Relaxed structures: ScHf5C6

In ScHf5C6, one Hf atom in 20 (site 1 of 3) was replaced by V, Zr or Nb. All runs used one cell of 48 atoms, in which the atoms and the lattice relaxed.

ScHf5C6 (C2/m), relaxed in PBEsol:
{"group": "C2/m", "cell": {"a": 5.643, "b": 9.767, "c": 5.644, "beta": 109.45}, "sites": [["C", "4i", 0.2476, 0.5, 0.252], ["C", "8j", 0.248, 0.3318, 0.7485], ["Hf", "2d", 0, 0.5, 0.5], ["Hf", "4g", 0, 0.333, 0], ["Hf", "4h", 0, 0.1658, 0.5], ["Sc", "2a", 0, 0, 0]]}

V substituting for Hf (site 1 of 3) in ScHf5C6 (C2/m), 1 in 20, relaxed in r2SCAN:
{"group": "C2/m", "cell": {"a": 14.256, "b": 9.801, "c": 10.849, "beta": 128.5}, "sites": [["C", "4i", 0.064, 0, 0.6877], ["C", "4i", 0.0644, 0.5, 0.1889], ["C", "4i", 0.1779, 0.5, 0.5592], ["C", "4i", 0.1856, 0, 0.0613], ["C", "8j", 0.0598, 0.3374, 0.6799], ["C", "8j", 0.0622, 0.1684, 0.1867], ["C", "8j", 0.1881, 0.169, 0.5638], ["C", "8j", 0.1886, 0.3312, 0.0641], ["Hf", "2a", 0, 0, 0], ["Hf", "4g", 0, 0.3341, 0], ["Hf", "4h", 0, 0.1673, 0.5], ["Hf", "4i", 0.2499, 0, 0.7499], ["Hf", "8j", 0.1243, 0.3337, 0.3756], ["Hf", "8j", 0.1248, 0.1674, 0.8745], ["Hf", "8j", 0.2486, 0.3351, 0.7489], ["Sc", "4i", 0.1245, 0.5, 0.8732], ["Sc", "4i", 0.1258, 0, 0.3754], ["V", "2d", 0, 0.5, 0.5]]}

V substituting for Hf (site 1 of 3) in ScHf5C6 (C2/m), 1 in 20, relaxed in PBEsol:
{"group": "C2/m", "cell": {"a": 14.144, "b": 9.723, "c": 10.766, "beta": 128.51}, "sites": [["C", "4i", 0.0634, 0, 0.6874], ["C", "4i", 0.064, 0.5, 0.1887], ["C", "4i", 0.1784, 0.5, 0.5594], ["C", "4i", 0.1861, 0, 0.0614], ["C", "8j", 0.0599, 0.338, 0.6801], ["C", "8j", 0.0624, 0.1681, 0.187], ["C", "8j", 0.1879, 0.1686, 0.5636], ["C", "8j", 0.1884, 0.3317, 0.0638], ["Hf", "2a", 0, 0, 0], ["Hf", "4g", 0, 0.3341, 0], ["Hf", "4h", 0, 0.1674, 0.5], ["Hf", "4i", 0.2499, 0, 0.7499], ["Hf", "8j", 0.1244, 0.3339, 0.3757], ["Hf", "8j", 0.1245, 0.1676, 0.874], ["Hf", "8j", 0.2486, 0.3352, 0.749], ["Sc", "4i", 0.1246, 0.5, 0.8733], ["Sc", "4i", 0.1262, 0, 0.3756], ["V", "2d", 0, 0.5, 0.5]]}

Zr substituting for Hf (site 1 of 3) in ScHf5C6 (C2/m), 1 in 20, relaxed in r2SCAN:
{"group": "C2/m", "cell": {"a": 14.322, "b": 9.853, "c": 10.897, "beta": 128.49}, "sites": [["C", "4i", 0.0647, 0.5, 0.1883], ["C", "4i", 0.0648, 0, 0.6885], ["C", "4i", 0.1854, 0, 0.0618], ["C", "4i", 0.1866, 0.5, 0.5621], ["C", "8j", 0.0616, 0.1686, 0.1856], ["C", "8j", 0.062, 0.3303, 0.6868], ["C", "8j", 0.1883, 0.3315, 0.0642], ["C", "8j", 0.1883, 0.1686, 0.5643], ["Hf", "2a", 0, 0, 0], ["Hf", "4g", 0, 0.3342, 0], ["Hf", "4h", 0, 0.1656, 0.5], ["Hf", "4i", 0.25, 0.5, 0.25], ["Hf", "8j", 0.1251, 0.3328, 0.3749], ["Hf", "8j", 0.1251, 0.1668, 0.8753], ["Hf", "8j", 0.2498, 0.166, 0.2499], ["Sc", "4i", 0.1247, 0, 0.3749], ["Sc", "4i", 0.125, 0.5, 0.8752], ["Zr", "2d", 0, 0.5, 0.5]]}

Zr substituting for Hf (site 1 of 3) in ScHf5C6 (C2/m), 1 in 20, relaxed in PBEsol:
{"group": "C2/m", "cell": {"a": 14.209, "b": 9.774, "c": 10.815, "beta": 128.51}, "sites": [["C", "4i", 0.0642, 0.5, 0.1882], ["C", "4i", 0.0643, 0, 0.6883], ["C", "4i", 0.1859, 0, 0.062], ["C", "4i", 0.187, 0.5, 0.5622], ["C", "8j", 0.0618, 0.1682, 0.186], ["C", "8j", 0.0622, 0.3308, 0.6871], ["C", "8j", 0.1881, 0.3319, 0.0639], ["C", "8j", 0.1881, 0.1682, 0.5639], ["Hf", "2a", 0, 0, 0], ["Hf", "4g", 0, 0.3342, 0], ["Hf", "4h", 0, 0.1656, 0.5], ["Hf", "4i", 0.25, 0.5, 0.25], ["Hf", "8j", 0.1251, 0.3329, 0.3749], ["Hf", "8j", 0.1251, 0.1668, 0.8753], ["Hf", "8j", 0.2498, 0.166, 0.2499], ["Sc", "4i", 0.1247, 0, 0.3748], ["Sc", "4i", 0.125, 0.5, 0.8752], ["Zr", "2d", 0, 0.5, 0.5]]}

Nb substituting for Hf (site 1 of 3) in ScHf5C6 (C2/m), 1 in 20, relaxed in r2SCAN:
{"group": "C2/m", "cell": {"a": 14.293, "b": 9.826, "c": 10.872, "beta": 128.5}, "sites": [["C", "4i", 0.0644, 0, 0.688], ["C", "4i", 0.0645, 0.5, 0.1885], ["C", "4i", 0.1822, 0.5, 0.5606], ["C", "4i", 0.1854, 0, 0.0615], ["C", "8j", 0.0607, 0.3345, 0.6829], ["C", "8j", 0.0619, 0.1685, 0.1863], ["C", "8j", 0.1882, 0.1688, 0.5641], ["C", "8j", 0.1885, 0.3313, 0.0641], ["Hf", "2a", 0, 0, 0], ["Hf", "4g", 0, 0.3342, 0], ["Hf", "4h", 0, 0.1661, 0.5], ["Hf", "4i", 0.25, 0, 0.75], ["Hf", "8j", 0.1249, 0.3331, 0.3751], ["Hf", "8j", 0.1249, 0.1671, 0.8749], ["Hf", "8j", 0.2498, 0.3344, 0.7499], ["Nb", "2d", 0, 0.5, 0.5], ["Sc", "4i", 0.1249, 0.5, 0.8745], ["Sc", "4i", 0.1252, 0, 0.3751]]}

Nb substituting for Hf (site 1 of 3) in ScHf5C6 (C2/m), 1 in 20, relaxed in PBEsol:
{"group": "C2/m", "cell": {"a": 14.18, "b": 9.748, "c": 10.79, "beta": 128.51}, "sites": [["C", "4i", 0.0639, 0, 0.6878], ["C", "4i", 0.0641, 0.5, 0.1884], ["C", "4i", 0.1829, 0.5, 0.5609], ["C", "4i", 0.1859, 0, 0.0617], ["C", "8j", 0.061, 0.3348, 0.6834], ["C", "8j", 0.0621, 0.1681, 0.1866], ["C", "8j", 0.188, 0.1684, 0.5637], ["C", "8j", 0.1882, 0.3318, 0.0638], ["Hf", "2a", 0, 0, 0], ["Hf", "4g", 0, 0.3342, 0], ["Hf", "4h", 0, 0.1662, 0.5], ["Hf", "4i", 0.25, 0, 0.75], ["Hf", "8j", 0.1248, 0.1672, 0.8746], ["Hf", "8j", 0.1249, 0.3332, 0.3752], ["Hf", "8j", 0.2497, 0.3345, 0.7499], ["Nb", "2d", 0, 0.5, 0.5], ["Sc", "4i", 0.1249, 0.5, 0.8745], ["Sc", "4i", 0.1255, 0, 0.3752]]}
